Relaxed structures from a DFT study of interstitial Pt in ZrO2 (P21/c)

They can include metastable forms and reference structures, such as a clean host or a free molecule. Learned potentials proposed many of the starting structures, and made any amorphous part.

A periodic cell (O48PtZr24, charge +3, net moment 1 μB), relaxed in DD-RSH-CAM:
73
Lattice="6.0144 -5.2253 -5.2696 6.0144 5.2253 -5.2696 3.4302 0 10.5104" pbc="T T T"
O 8.508 0.9 -7.096
Zr 10.165 -0.231 -6.737
O 9.02 -1.748 -6.027
O 10.952 1.273 -5.365
O 6.249 -1.275 -5.186
O 11.389 -1.262 -5.131
O 6.128 3.94 -5.093
O 8.181 1.747 -4.523
O 8.119 -3.557 -4.434
Zr 9.914 -2.357 -4.152
Zr 9.952 2.711 -4.168
Zr 7.035 0.23 -3.813
Zr 12.134 0.195 -3.732
Zr 6.591 -5.038 -3.577
O 8.693 -0.901 -3.455
O 5.445 1.333 -2.824
O 10.558 1.319 -2.769
O 5.238 -3.842 -2.683
O 5.949 -1.385 -2.598
O 10.98 -1.359 -2.511
O 5.74 3.89 -2.457
O 7.65 -4.372 -1.886
O 7.715 0.885 -1.889
O 12.871 0.909 -1.861
Zr 4.596 -0.19 -1.704
O 2.639 0.885 -1.722
Zr 9.415 -0.23 -1.529
Zr 14.528 -0.23 -1.528
Zr 6.546 -2.851 -1.082
Zr 6.58 2.409 -1.114
O 3.067 -1.669 -0.846
O 8.232 -1.735 -0.803
O 8.25 3.537 -0.839
O 5.058 1.283 -0.188
O 10.101 1.274 -0.159
Pt 2.586 0 -0.005
O 5.421 -1.292 0.058
O 10.529 -1.275 0.119
O 7.29 -3.535 0.766
O 7.309 1.728 0.757
O 12.399 1.732 0.762
Zr 8.979 -2.393 1.086
Zr 8.991 2.832 1.081
Zr 6.102 0.229 1.487
Zr 11.216 0.228 1.488
O 2.532 -0.886 1.711
O 7.76 -0.91 1.82
O 12.915 -0.888 1.849
O 7.81 4.319 1.851
O 9.743 -3.878 2.52
O 4.488 1.326 2.457
O 9.651 1.357 2.47
O 4.874 -1.349 2.708
O 10.072 -1.321 2.729
O 10.128 3.898 2.773
O 6.807 0.905 3.378
Zr 3.409 -0.176 3.736
Zr 8.497 -0.197 3.692
Zr 5.637 -2.835 4.143
Zr 10.678 -2.712 4.128
Zr 5.626 2.391 4.148
Zr 10.716 2.356 4.112
O 7.326 -1.691 4.464
O 7.306 3.497 4.473
O 4.062 1.254 5.114
O 9.242 1.26 5.09
O 9.195 -3.935 5.17
O 4.54 -1.255 5.385
O 6.366 1.686 6.068
Zr 8.071 -2.376 6.311
Zr 8.036 2.814 6.343
Zr 5.192 0.174 6.763
O 6.966 -0.856 7.116

A periodic cell (O48PtZr24, charge +2), relaxed in DD-RSH-CAM:
73
Lattice="6.0144 -5.2253 -5.2696 6.0144 5.2253 -5.2696 3.4302 0 10.5104" pbc="T T T"
O 8.517 0.9 -7.101
Zr 10.181 -0.227 -6.739
Zr 7.28 -2.755 -6.372
Zr 7.314 2.368 -6.391
O 9.03 -1.733 -6.029
O 10.951 1.276 -5.366
O 6.248 -1.277 -5.185
O 11.387 -1.262 -5.128
O 6.122 3.933 -5.091
O 8.17 1.735 -4.52
O 8.08 -3.504 -4.429
Zr 9.886 -2.369 -4.159
Zr 9.922 2.755 -4.179
Zr 7.02 0.226 -3.812
Zr 12.118 0.203 -3.736
Zr 6.639 -5.041 -3.579
O 8.687 -0.897 -3.451
O 5.44 1.334 -2.827
O 10.549 1.329 -2.773
O 5.254 -3.847 -2.694
O 5.932 -1.381 -2.589
O 10.971 -1.359 -2.511
O 5.745 3.888 -2.456
O 7.642 -4.371 -1.851
O 7.713 0.888 -1.887
O 12.859 0.901 -1.859
O 2.641 0.915 -1.784
Zr 4.546 -0.19 -1.702
Zr 9.413 -0.228 -1.533
Zr 14.529 -0.231 -1.528
Zr 6.533 -2.843 -1.08
Zr 6.575 2.407 -1.113
O 3.103 -1.715 -0.847
O 8.231 -1.734 -0.804
O 8.249 3.532 -0.824
O 5.066 1.288 -0.19
O 10.101 1.272 -0.16
Pt 2.588 0.005 -0.004
O 5.431 -1.283 0.066
O 10.53 -1.273 0.12
O 7.281 -3.522 0.78
O 7.314 1.725 0.761
O 12.402 1.729 0.76
Zr 8.981 -2.394 1.089
Zr 8.992 2.837 1.084
Zr 6.101 0.229 1.487
Zr 11.218 0.227 1.493
O 2.533 -0.91 1.773
O 7.772 -0.902 1.816
O 12.915 -0.893 1.849
O 7.802 4.32 1.849
O 9.722 -3.883 2.516
O 4.491 1.327 2.457
O 9.66 1.357 2.47
O 4.895 -1.344 2.712
O 10.082 -1.331 2.734
O 10.124 3.897 2.774
O 6.815 0.905 3.378
Zr 3.4 -0.187 3.724
Zr 8.513 -0.204 3.694
Zr 5.635 -2.834 4.139
Zr 5.623 2.386 4.144
O 7.334 -1.703 4.45
O 7.301 3.5 4.469
O 4.061 1.257 5.114
O 9.244 1.26 5.087
O 9.186 -3.946 5.161
O 4.54 -1.258 5.385
O 6.37 1.687 6.05
Zr 8.084 -2.386 6.308
Zr 8.041 2.815 6.343
Zr 5.201 0.185 6.775
O 6.971 -0.863 7.086

A periodic cell (O48PtZr24, charge +1, net moment 1 μB), relaxed in DD-RSH-CAM:
73
Lattice="6.0144 -5.2253 -5.2696 6.0144 5.2253 -5.2696 3.4302 0 10.5104" pbc="T T T"
O 8.518 0.885 -7.109
Zr 10.195 -0.223 -6.744
Zr 7.312 -2.786 -6.373
Zr 7.335 2.375 -6.392
O 9.038 -1.719 -6.02
O 10.951 1.271 -5.369
O 6.247 -1.269 -5.188
O 11.384 -1.257 -5.122
O 6.128 3.917 -5.085
O 8.165 1.716 -4.533
O 8.038 -3.419 -4.385
Zr 9.863 -2.369 -4.152
Zr 9.89 2.79 -4.176
Zr 7.007 0.222 -3.811
Zr 12.107 0.212 -3.737
Zr 6.702 -5.065 -3.573
O 8.692 -0.869 -3.444
O 5.442 1.329 -2.836
O 10.544 1.344 -2.774
O 5.278 -3.866 -2.705
O 5.908 -1.371 -2.582
O 10.965 -1.35 -2.513
O 5.742 3.883 -2.449
O 2.677 1.042 -1.965
O 7.717 0.901 -1.881
O 12.851 0.896 -1.853
O 7.65 -4.365 -1.83
Zr 4.48 -0.18 -1.716
Zr 9.408 -0.22 -1.532
Zr 14.536 -0.228 -1.522
Zr 6.516 -2.838 -1.086
Zr 6.57 2.406 -1.106
O 3.117 -1.749 -0.861
O 8.224 -1.73 -0.81
O 8.223 3.542 -0.747
O 5.059 1.296 -0.199
O 10.101 1.272 -0.156
Pt 2.603 0.041 0.017
O 5.425 -1.28 0.071
O 10.53 -1.274 0.117
O 7.271 -3.512 0.784
O 7.311 1.718 0.774
O 12.411 1.722 0.762
Zr 8.978 -2.396 1.084
Zr 8.989 2.843 1.102
Zr 6.093 0.224 1.48
Zr 11.223 0.221 1.492
O 7.781 -0.897 1.808
O 12.911 -0.907 1.842
O 7.793 4.325 1.861
O 2.504 -1.047 1.953
O 9.691 -3.886 2.512
O 4.491 1.327 2.456
O 9.666 1.348 2.472
O 4.929 -1.34 2.717
O 10.088 -1.345 2.734
O 10.123 3.898 2.774
O 6.822 0.899 3.365
Zr 3.395 -0.227 3.731
Zr 8.523 -0.212 3.694
Zr 5.64 -2.832 4.144
Zr 5.625 2.378 4.127
O 7.346 -1.716 4.442
O 7.302 3.505 4.456
O 4.062 1.264 5.122
O 9.246 1.257 5.079
O 9.188 -3.952 5.151
O 4.539 -1.268 5.378
O 6.396 1.67 5.972
Zr 8.108 -2.4 6.308
Zr 8.043 2.81 6.336
Zr 5.206 0.221 6.771
O 6.96 -0.883 7.065

A periodic cell (O48PtZr24), relaxed in DD-RSH-CAM:
73
Lattice="6.0144 -5.2253 -5.2696 6.0144 5.2253 -5.2696 3.4302 0 10.5104" pbc="T T T"
O 8.57 0.897 -7.132
Zr 10.29 -0.301 -6.893
Zr 7.386 -2.859 -6.395
Zr 7.364 2.405 -6.365
O 9.196 -1.934 -6.25
O 10.907 1.241 -5.404
O 11.598 -1.376 -5.22
O 6.232 3.989 -5.179
O 6.234 -1.278 -5.127
O 8.16 -3.53 -4.54
Pt 9.366 0.232 -4.461
O 7.926 1.974 -4.358
Zr 9.908 -2.415 -4.264
Zr 6.797 0.205 -3.69
Zr 12.086 0.178 -3.716
O 8.463 -1.123 -3.344
O 5.387 -3.889 -2.771
O 5.33 1.337 -2.743
O 10.631 1.488 -2.683
O 5.853 3.863 -2.58
O 5.781 -1.342 -2.475
O 10.968 -1.324 -2.478
O 7.701 -4.29 -1.866
O 7.721 0.853 -1.88
O 12.884 0.89 -1.86
O 2.5 0.808 -1.844
Zr 14.568 -0.222 -1.56
Zr 4.227 -0.229 -1.51
Zr 9.412 -0.249 -1.497
Zr 6.509 -2.84 -1.087
Zr 6.545 2.388 -1.131
O 3.076 -1.737 -0.768
O 8.186 -1.703 -0.752
O 8.273 3.485 -0.839
O 4.98 1.235 -0.128
O 10.104 1.24 -0.122
O 10.516 -1.29 0.129
O 5.378 -1.28 0.16
O 7.319 1.674 0.745
O 7.256 -3.543 0.759
O 12.424 1.709 0.765
Zr 8.966 -2.408 1.106
Zr 8.987 2.819 1.084
Zr 3.812 -2.272 1.175
Zr 6.101 0.229 1.532
Zr 11.217 0.22 1.515
Zr 0.924 0.251 1.5
O 12.946 -0.892 1.767
O 2.665 -0.788 1.839
O 7.788 4.299 1.832
O 7.779 -0.93 1.858
O 9.671 -3.896 2.476
O 9.668 1.333 2.491
O 4.556 1.385 2.486
O 10.114 3.861 2.74
O 4.956 -1.26 2.782
O 10.115 -1.349 2.75
O 6.863 0.908 3.401
Zr 3.395 -0.184 3.746
Zr 8.556 -0.232 3.722
Zr 5.657 -2.815 4.169
Zr 5.658 2.388 4.151
O 7.359 -1.713 4.465
O 7.357 3.498 4.451
O 9.24 -3.947 5.113
O 4.087 1.271 5.12
O 9.213 1.256 5.113
O 4.535 -1.278 5.398
O 6.411 1.709 6.038
Zr 8.106 -2.411 6.342
Zr 8.131 2.831 6.314
Zr 5.228 0.203 6.773
O 6.932 -0.908 7.087

A periodic cell (O48PtZr24, charge +4), relaxed in DD-RSH-CAM:
73
Lattice="6.0144 -5.2253 -5.2696 6.0144 5.2253 -5.2696 3.4302 0 10.5104" pbc="T T T"
O 8.62 1.036 -7.269
Zr 10.32 -0.145 -7.14
Zr 7.35 -2.794 -6.366
Zr 7.383 2.406 -6.443
O 9.016 -1.312 -5.909
O 10.831 1.326 -5.584
O 6.224 -1.271 -5.11
O 6.273 3.952 -5.133
O 11.228 -1.132 -4.947
O 8.222 -3.556 -4.56
Pt 9.645 0.08 -4.579
O 8.261 1.479 -4.516
Zr 9.92 -2.638 -4.063
Zr 6.768 0.168 -3.689
Zr 12.324 0.195 -3.649
O 8.567 -1.033 -3.373
O 10.392 1.153 -3.073
O 5.454 -3.885 -2.848
O 5.361 1.319 -2.759
O 5.801 -1.336 -2.483
O 5.834 3.85 -2.524
O 10.908 -1.433 -2.418
O 7.766 -4.261 -1.91
O 7.731 0.9 -1.908
O 12.841 0.928 -1.851
O 2.605 1.046 -1.877
Zr 4.21 -0.189 -1.513
Zr 14.627 -0.236 -1.479
Zr 9.429 -0.283 -1.439
Zr 6.564 -2.829 -1.137
Zr 6.596 2.328 -1.15
O 8.18 -1.686 -0.756
O 2.98 -1.61 -0.683
O 8.148 3.586 -0.714
O 10.136 1.279 -0.209
O 4.973 1.349 -0.125
O 5.381 -1.228 0.128
O 10.504 -1.284 0.161
O 7.264 -3.543 0.724
O 7.325 1.666 0.723
O 12.47 1.691 0.745
Zr 9.009 -2.421 1.123
Zr 3.862 -2.232 1.097
Zr 9.011 2.816 1.09
Zr 0.985 0.222 1.487
Zr 6.189 0.191 1.532
Zr 11.197 0.237 1.471
O 12.883 -0.96 1.768
O 2.599 -0.954 1.922
O 7.792 -0.974 1.894
O 7.835 4.257 1.93
O 9.674 -3.886 2.51
O 4.574 1.214 2.527
O 9.669 1.333 2.463
O 4.94 -1.443 2.771
O 10.129 -1.327 2.77
O 10.136 3.884 2.764
O 6.912 0.924 3.368
Zr 8.579 -0.201 3.73
Zr 3.401 -0.239 3.779
Zr 5.734 -2.757 4.238
Zr 5.693 2.355 4.181
O 7.347 -1.638 4.54
O 7.364 3.529 4.489
O 9.298 -3.93 5.096
O 4.097 1.265 5.15
O 9.31 1.294 5.134
O 4.528 -1.279 5.403
O 6.47 1.646 5.998
Zr 8.133 2.802 6.308
Zr 8.101 -2.373 6.372
Zr 5.228 0.241 6.799
O 6.893 -0.928 7.18

A periodic cell (O48PtZr24, charge +3, net moment 1 μB), relaxed in HSE06:
73
Lattice="6.0144 -5.2253 -5.2696 6.0144 5.2253 -5.2696 3.4302 0 10.5104" pbc="T T T"
Zr 10.619 -0.186 -6.972
O 8.66 0.883 -6.992
O 9.093 -1.679 -6.128
O 11.057 1.284 -5.445
Pt 8.6 0 -5.275
O 11.449 -1.288 -5.22
O 6.262 3.956 -5.194
O 6.143 -1.286 -5.105
O 8.164 -3.449 -4.497
O 8.107 1.679 -4.421
Zr 9.954 -2.511 -4.167
Zr 12.112 0.227 -3.78
O 8.541 -0.884 -3.558
Zr 6.582 0.184 -3.58
O 5.441 -3.884 -2.819
O 10.486 1.328 -2.801
O 5.226 1.388 -2.674
O 10.907 -1.347 -2.574
O 5.96 3.835 -2.608
O 5.744 -1.343 -2.463
O 7.696 -4.372 -1.861
O 7.638 0.835 -1.867
O 12.803 0.877 -1.864
O 2.477 0.882 -1.796
Zr 14.52 -0.195 -1.578
Zr 4.154 -0.232 -1.467
Zr 9.429 -0.177 -1.534
Zr 6.574 -2.814 -1.113
Zr 6.543 2.376 -1.081
O 8.268 -1.715 -0.861
O 3.022 -1.777 -0.783
O 8.253 3.461 -0.831
O 4.924 1.268 -0.088
O 10.06 1.25 -0.14
O 5.393 -1.261 0.125
O 10.57 -1.252 0.099
O 7.291 -3.471 0.787
O 7.271 1.717 0.793
O 12.363 1.712 0.819
Zr 3.91 -2.363 1.112
Zr 8.997 -2.395 1.08
Zr 8.986 2.831 1.085
Zr 1.017 0.231 1.456
Zr 6.111 0.193 1.538
Zr 11.202 0.175 1.494
O 2.695 -0.883 1.784
O 7.828 -0.878 1.823
O 12.992 -0.838 1.828
O 7.779 4.34 1.793
O 9.633 -3.868 2.482
O 4.526 1.321 2.513
O 9.724 1.346 2.534
O 4.983 -1.359 2.747
O 10.091 3.903 2.717
O 10.145 -1.329 2.762
O 6.837 0.885 3.435
Zr 3.407 -0.23 3.739
Zr 8.518 -0.228 3.739
Zr 10.706 -2.863 4.117
Zr 5.62 -2.832 4.149
Zr 5.631 2.393 4.144
Zr 10.676 2.51 4.127
O 7.325 -1.755 4.443
O 7.344 3.508 4.436
O 9.224 -3.966 5.104
O 4.07 1.272 5.122
O 9.182 1.286 5.179
O 4.532 -1.273 5.377
O 6.365 1.761 6.059
Zr 8.041 -2.413 6.342
Zr 8.074 2.848 6.31
Zr 5.195 0.228 6.76
O 6.919 -0.856 7.091

A periodic cell (O48PtZr24, charge +1, net moment 1 μB), relaxed in DD-RSH-CAM:
73
Lattice="6.0144 -5.2253 -5.2696 6.0144 5.2253 -5.2696 3.4302 0 10.5104" pbc="T T T"
O 8.692 1.044 -7.239
Zr 10.498 -0.178 -6.988
Zr 7.335 -2.852 -6.39
Zr 7.312 2.44 -6.375
O 9.135 -1.756 -6.133
O 11.077 1.295 -5.467
Pt 8.616 0.038 -5.252
O 11.442 -1.281 -5.198
O 6.246 3.956 -5.184
O 6.124 -1.306 -5.086
O 8.167 -3.51 -4.534
O 8.038 1.806 -4.387
Zr 9.891 -2.438 -4.175
Zr 9.863 2.856 -4.155
Zr 12.109 0.225 -3.789
Zr 6.7 0.16 -3.571
O 8.515 -1.05 -3.31
O 5.443 -3.895 -2.837
O 10.505 1.326 -2.813
O 5.276 1.363 -2.703
O 10.943 -1.336 -2.552
O 5.911 3.851 -2.584
O 5.741 -1.34 -2.448
O 7.718 -4.322 -1.883
O 12.839 0.901 -1.906
O 2.507 0.887 -1.842
O 7.653 0.863 -1.833
Zr 14.538 -0.212 -1.577
Zr 4.179 -0.226 -1.469
Zr 9.408 -0.228 -1.535
Zr 6.57 -2.819 -1.107
Zr 6.519 2.388 -1.081
O 8.225 3.497 -0.808
O 3.021 -1.719 -0.75
O 8.22 -1.68 -0.743
O 4.939 1.271 -0.102
O 10.078 1.264 -0.149
O 5.371 -1.258 0.148
O 10.552 -1.268 0.11
O 12.412 1.669 0.7
O 7.313 -3.51 0.771
O 7.274 1.709 0.784
Zr 8.989 -2.382 1.104
Zr 8.979 2.829 1.086
Zr 0.993 0.225 1.456
Zr 6.092 0.211 1.534
Zr 11.222 0.223 1.498
O 2.673 -0.873 1.828
O 12.973 -0.882 1.797
O 7.78 4.326 1.809
O 7.791 -0.903 1.862
O 9.668 -3.875 2.472
O 4.53 1.343 2.496
O 9.69 1.334 2.51
O 10.088 3.882 2.733
O 4.949 -1.352 2.757
O 10.124 -1.326 2.774
O 6.837 0.898 3.415
Zr 3.396 -0.22 3.737
Zr 8.52 -0.228 3.747
Zr 5.626 -2.848 4.125
Zr 5.639 2.393 4.142
O 7.343 3.513 4.443
O 7.301 -1.718 4.459
O 9.244 -3.967 5.078
O 4.087 1.272 5.114
O 9.186 1.274 5.152
O 4.516 -1.275 5.386
O 6.396 1.72 6.031
Zr 8.043 -2.414 6.336
Zr 8.104 2.827 6.304
Zr 5.207 0.22 6.761
O 6.896 -0.907 7.113

A periodic cell (O48PtZr24, charge +1, atomic moments summing to 0.9 μB), relaxed in r2SCAN:
73
Lattice="6.0144 -5.2253 -5.2696 6.0144 5.2253 -5.2696 3.4302 0 10.5104" pbc="T T T"
O 8.696 1.019 -7.216
Zr 10.516 -0.184 -6.983
Zr 7.325 -2.835 -6.385
Zr 7.301 2.433 -6.368
O 9.154 -1.776 -6.181
O 11.051 1.297 -5.449
O 11.468 -1.271 -5.219
Pt 8.62 0.069 -5.248
O 6.269 3.963 -5.203
O 6.15 -1.312 -5.106
O 8.143 -3.462 -4.493
O 7.996 1.847 -4.321
Zr 9.9 -2.43 -4.18
Zr 9.874 2.839 -4.159
Zr 12.099 0.223 -3.787
Zr 6.683 0.16 -3.581
O 8.525 -1.015 -3.343
O 5.437 -3.885 -2.823
O 10.471 1.323 -2.79
O 5.245 1.369 -2.683
O 10.971 -1.339 -2.574
O 5.942 3.842 -2.605
O 5.75 -1.355 -2.462
O 12.804 0.85 -1.854
O 7.688 -4.375 -1.835
O 2.47 0.842 -1.789
O 7.619 0.814 -1.781
Zr 14.549 -0.208 -1.573
Zr 4.184 -0.226 -1.465
Zr 9.42 -0.221 -1.533
Zr 6.56 -2.816 -1.108
Zr 6.512 2.388 -1.087
O 8.26 3.447 -0.858
O 3.042 -1.766 -0.783
O 8.259 -1.732 -0.793
O 4.912 1.265 -0.086
O 10.044 1.259 -0.124
O 5.402 -1.259 0.124
O 10.586 -1.265 0.086
O 12.375 1.718 0.745
O 7.279 -3.46 0.826
O 7.24 1.759 0.834
Zr 9.002 -2.386 1.105
Zr 8.989 2.825 1.089
Zr 0.99 0.222 1.451
Zr 6.08 0.207 1.53
Zr 11.212 0.214 1.496
O 13.005 -0.838 1.744
O 7.825 -0.853 1.808
O 2.713 -0.83 1.776
O 7.814 4.374 1.76
O 9.638 -3.871 2.496
O 4.498 1.348 2.514
O 9.665 1.335 2.534
O 4.98 -1.356 2.732
O 10.119 3.876 2.715
O 10.157 -1.324 2.751
O 6.803 0.848 3.463
Zr 3.408 -0.219 3.736
Zr 8.53 -0.229 3.744
Zr 5.613 -2.844 4.123
Zr 5.628 2.396 4.139
O 7.334 -1.767 4.404
O 7.376 3.462 4.391
O 9.213 -3.968 5.103
O 4.055 1.27 5.135
O 9.157 1.262 5.171
O 4.548 -1.273 5.364
O 6.362 1.767 6.08
Zr 8.055 -2.421 6.337
Zr 8.112 2.824 6.308
Zr 5.195 0.218 6.763
O 6.926 -0.86 7.068
